Relaxed structures: Na6SnWO8

One point defect at a time was put into Na6SnWO8: O vacancy (site 4 of 4); Sn-on-Na antisite (site 1 of 6); Na vacancy (site 2 of 6). The perfect cell has 32 atoms. Its lattice was held, and the atoms relaxed.

A neutral O vacancy (site 4 of 4) in Na6SnWO8 (P2), 32-atom cell, relaxed in PBEsol:
31
Lattice="0 -3.5158 5.4499 -6.601 0 0 0 -7.3857 -5.4499" pbc="T T T"
O -4.578 -8.045 -4.38
Na -4.005 -6.452 -2.732
Na -0.796 -6.24 -2.606
Na -5.806 -3.589 -2.591
O -4.307 -10.009 -1.284
O -2.238 -7.468 -1.32
O -2.415 -1.988 -1.288
O -4.487 -4.837 -1.154
O -0.564 -10.063 -1.135
O -5.943 -7.112 -1.037
O -0.577 -4.421 -0.912
Na -2.469 -10.882 -0.006
Sn -0.882 -8.167 0.007
Na -4.038 -8.119 0.02
Na -2.483 -5.46 0.004
Na -4.163 -2.752 -0.002
W -5.694 -5.432 0.117
Sn -1.115 -2.628 0.147
O -5.957 -9.346 0.974
O -0.59 -6.401 1.128
O -4.418 -6.256 1.197
O -2.251 -8.967 1.271
O -5.757 -3.975 1.256
O -2.468 -3.534 1.349
Na -5.855 -1.762 2.572
Na -2.496 -7.21 2.708
Na -3.939 -4.556 2.671
Na -0.918 -4.555 2.709
Na -2.542 -1.877 2.86
O -5.704 -4.969 4.138
W -5.568 -3.448 5.145

A neutral Sn-on-Na antisite (site 1 of 6) in Na6SnWO8 (P2), 32-atom cell, relaxed in PBEsol:
32
Lattice="0 -3.5158 5.4499 -6.601 0 0 0 -7.3857 -5.4499" pbc="T T T"
O -4.433 -8.072 -4.282
Sn -3.906 -6.42 -2.732
Na -0.777 -6.413 -2.719
Na -5.789 -3.591 -2.62
O -2.468 -7.378 -1.377
O -2.297 -1.974 -1.272
O -0.607 -10.034 -1.13
O -5.925 -7.006 -1.054
O -4.444 -4.723 -1.117
O -0.608 -4.531 -1.06
O -5.933 -1.688 -1.051
Na -4.174 -8.169 0.006
Sn -1 -8.16 0.009
Na -4.08 -2.711 0.023
Sn -0.936 -2.722 0.016
W -5.757 -5.449 0.057
Na -2.51 -5.389 0.063
O -5.941 -9.323 1.059
O -0.621 -6.329 1.141
O -5.944 -3.762 1.088
O -0.601 -0.91 1.088
O -4.479 -6.114 1.218
O -2.299 -3.47 1.301
O -2.459 -8.959 1.375
Na -5.782 -1.857 2.639
Na -2.39 -7.143 2.742
Na -3.94 -4.484 2.741
Na -0.836 -4.489 2.735
Na -2.377 -1.828 2.743
O -4.469 -2.848 4.259
Na -2.503 -3.567 5.407
W -5.767 -3.497 5.405

A neutral Na vacancy (site 2 of 6) in Na6SnWO8 (P2), 32-atom cell, spin-polarized, relaxed in PBEsol:
31
Lattice="0 -3.5158 5.4499 -6.601 0 0 0 -7.3857 -5.4499" pbc="T T T"
O -4.499 -7.995 -4.249
Na -0.871 -6.564 -2.769
Na -3.915 -6.533 -2.672
Na -5.779 -3.693 -2.725
Na -2.412 -3.693 -2.725
O -2.317 -1.988 -1.274
O -2.31 -7.386 -1.179
O -4.458 -4.823 -1.195
O -5.931 -7.086 -1.064
O -0.576 -4.509 -1.077
O -5.943 -1.65 -1.079
O -0.581 -9.956 -1.038
Na -4.097 -8.222 -0.033
Sn -0.898 -8.189 0.006
W -5.712 -5.451 0
Na -2.475 -5.451 0
Na -4.097 -2.68 0.033
Sn -0.898 -2.712 -0.006
W -5.733 0 0
Na -2.508 0 0
O -0.581 -0.945 1.038
O -5.943 -9.252 1.079
O -0.576 -6.392 1.077
O -5.931 -3.815 1.064
O -4.458 -6.079 1.195
O -2.31 -3.516 1.179
O -2.317 -8.914 1.274
Na -3.915 -4.369 2.672
Na -5.804 -1.758 2.725
Na -0.871 -4.338 2.769
O -4.499 -2.906 4.249
